Relaxed structures: V2MoB4

Films of V2MoB4 with (100) faces were cut to different thicknesses. Each has the bulk's composition, and bare surfaces. Indices refer to the conventional cell of the ordered crystal (Immm). The in-plane lattice was held at the bulk's, and all atoms relaxed.

V2MoB4 (Immm), relaxed in PBEsol:
{"group": "Immm", "cell": {"a": 3.0, "b": 3.069, "c": 13.277}, "sites": [["B", "4i", 0, 0, 0.3589], ["B", "4j", 0, 0.5, 0.0687], ["Mo", "2b", 0, 0.5, 0.5], ["V", "4i", 0, 0, 0.1875]]}

The (100) surface of V2MoB4 (Immm), 4.5 Å film, relaxed in r2SCAN:
21
Lattice="13.3159 0 0 0 3.0881 0 0 0 16.0002" pbc="T T F"
B 1.819 1.543 6.528
B 11.497 1.543 6.528
B 5.755 3.088 6.477
B 7.561 3.088 6.477
V 4.193 1.543 6.614
V 9.123 1.543 6.614
Mo 0 3.088 6.601
B 0.912 1.543 8
Mo 6.658 1.543 8
B 12.404 1.543 8
V 2.529 3.088 8
B 4.839 3.088 8
B 8.477 3.088 8
V 10.787 3.088 8
V 4.193 1.543 9.386
V 9.123 1.543 9.386
Mo 0 3.088 9.399
B 1.819 1.543 9.472
B 11.497 1.543 9.472
B 5.755 3.088 9.523
B 7.561 3.088 9.523

The (100) surface of V2MoB4 (Immm), 4.5 Å film, relaxed in PBEsol:
21
Lattice="13.2767 0 0 0 3.0694 0 0 0 16.0002" pbc="T T F"
B 1.812 1.534 6.532
B 11.465 1.534 6.532
B 5.74 3.069 6.486
B 7.537 3.069 6.486
V 4.172 1.534 6.62
V 9.104 1.534 6.62
Mo 0 3.069 6.604
B 0.908 1.534 8
Mo 6.638 1.534 8
B 12.369 1.534 8
V 2.521 3.069 8
B 4.819 3.069 8
B 8.457 3.069 8
V 10.755 3.069 8
V 4.172 1.534 9.38
V 9.104 1.534 9.38
Mo 0 3.069 9.396
B 1.812 1.534 9.469
B 11.465 1.534 9.469
B 5.74 3.069 9.515
B 7.537 3.069 9.515

The (100) surface of V2MoB4 (Immm), 6.0 Å film, relaxed in r2SCAN:
28
Lattice="13.3159 0 0 0 3.0881 0 0 0 17.5003" pbc="T T F"
B 1.827 1.543 6.517
B 11.489 1.543 6.517
B 5.767 3.087 6.456
B 7.549 3.087 6.456
V 4.169 1.543 6.614
V 9.147 1.543 6.614
Mo 0 3.087 6.614
B 0.91 1.543 7.994
Mo 6.658 1.543 7.956
B 12.406 1.543 7.994
V 2.513 3.087 7.96
B 4.823 3.087 7.992
B 8.493 3.087 7.992
V 10.803 3.087 7.96
B 1.835 1.543 9.508
V 4.145 1.543 9.54
V 9.171 1.543 9.54
B 11.481 1.543 9.508
Mo 0 3.087 9.544
B 5.748 3.087 9.507
B 7.568 3.087 9.507
Mo 6.658 1.543 10.886
V 2.489 3.087 10.886
V 10.827 3.087 10.886
B 0.891 1.543 11.044
B 12.425 1.543 11.044
B 4.831 3.087 10.984
B 8.485 3.087 10.984

The (100) surface of V2MoB4 (Immm), 6.0 Å film, relaxed in PBEsol:
28
Lattice="13.2767 0 0 0 3.0694 0 0 0 17.5003" pbc="T T F"
B 1.812 1.534 6.533
B 11.465 1.534 6.533
B 5.749 3.069 6.463
B 7.527 3.069 6.463
V 4.154 1.534 6.615
V 9.123 1.534 6.615
Mo 0 3.069 6.626
B 0.906 1.534 8.008
Mo 6.638 1.534 7.957
B 12.37 1.534 8.008
V 2.502 3.069 7.972
B 4.801 3.069 7.983
B 8.476 3.069 7.983
V 10.775 3.069 7.972
B 1.838 1.534 9.517
V 4.137 1.534 9.529
V 9.14 1.534 9.529
B 11.439 1.534 9.517
Mo 0 3.069 9.544
B 5.732 3.069 9.492
B 7.545 3.069 9.492
Mo 6.638 1.534 10.874
V 2.485 3.069 10.886
V 10.792 3.069 10.886
B 0.889 1.534 11.037
B 12.388 1.534 11.037
B 4.826 3.069 10.968
B 8.45 3.069 10.968

The (100) surface of V2MoB4 (Immm), 7.5 Å film, relaxed in r2SCAN:
35
Lattice="13.3159 0 0 0 3.0881 0 0 0 19.0005" pbc="T T F"
B 1.828 1.543 6.508
B 11.488 1.543 6.508
B 5.779 3.087 6.467
B 7.537 3.087 6.467
V 4.167 1.543 6.61
V 9.149 1.543 6.61
Mo 0 3.087 6.586
B 0.906 1.543 7.987
Mo 6.658 1.543 7.988
B 12.409 1.543 7.987
V 2.518 3.087 7.959
B 4.815 3.087 7.987
B 8.501 3.087 7.987
V 10.798 3.087 7.959
B 1.863 1.543 9.5
V 4.159 1.543 9.5
V 9.157 1.543 9.5
B 11.453 1.543 9.5
Mo 0 3.087 9.5
B 5.745 3.087 9.5
B 7.571 3.087 9.5
B 0.906 1.543 11.013
Mo 6.658 1.543 11.013
B 12.409 1.543 11.013
V 2.518 3.087 11.041
B 4.815 3.087 11.013
B 8.501 3.087 11.013
V 10.798 3.087 11.041
V 4.167 1.543 12.391
V 9.149 1.543 12.391
Mo 0 3.087 12.415
B 1.828 1.543 12.492
B 11.488 1.543 12.492
B 5.779 3.087 12.534
B 7.537 3.087 12.534

The (100) surface of V2MoB4 (Immm), 7.5 Å film, relaxed in PBEsol:
35
Lattice="13.2767 0 0 0 3.0694 0 0 0 19.0005" pbc="T T F"
B 1.814 1.534 6.52
B 11.463 1.534 6.52
B 5.762 3.069 6.481
B 7.515 3.069 6.481
V 4.152 1.534 6.618
V 9.125 1.534 6.618
Mo 0 3.069 6.593
B 0.902 1.534 7.997
Mo 6.638 1.534 7.996
B 12.375 1.534 7.997
V 2.51 3.069 7.965
B 4.794 3.069 7.989
B 8.483 3.069 7.989
V 10.767 3.069 7.965
B 1.86 1.534 9.5
V 4.146 1.534 9.5
V 9.131 1.534 9.5
B 11.417 1.534 9.5
Mo 0 3.069 9.5
B 5.728 3.069 9.5
B 7.549 3.069 9.5
B 0.902 1.534 11.003
Mo 6.638 1.534 11.005
B 12.375 1.534 11.003
V 2.51 3.069 11.035
B 4.794 3.069 11.012
B 8.483 3.069 11.012
V 10.767 3.069 11.035
V 4.152 1.534 12.383
V 9.125 1.534 12.383
Mo 0 3.069 12.407
B 1.814 1.534 12.481
B 11.463 1.534 12.481
B 5.762 3.069 12.52
B 7.515 3.069 12.52
